Relaxed structures: YZrPt4

Hydrostatic pressure was applied to YZrPt4. The atoms and the lattice relaxed at each pressure.

YZrPt4 (F-43m), at 5 GPa, relaxed in PBEsol (GPAW):
{"group": "F-43m", "cell": {"a": 7.456}, "sites": [["Pt", "16e", 0.1251, 0.1251, 0.6251], ["Y", "4c", 0.25, 0.25, 0.25], ["Zr", "4a", 0, 0, 0]]}

YZrPt4 (F-43m), at 10 GPa, relaxed in PBEsol (GPAW):
{"group": "F-43m", "cell": {"a": 7.404}, "sites": [["Pt", "16e", 0.1251, 0.1251, 0.6251], ["Y", "4c", 0.25, 0.25, 0.25], ["Zr", "4a", 0, 0, 0]]}

YZrPt4 (F-43m), at 15 GPa, relaxed in PBEsol (GPAW):
{"group": "F-43m", "cell": {"a": 7.357}, "sites": [["Pt", "16e", 0.1251, 0.1251, 0.6251], ["Y", "4c", 0.25, 0.25, 0.25], ["Zr", "4a", 0, 0, 0]]}
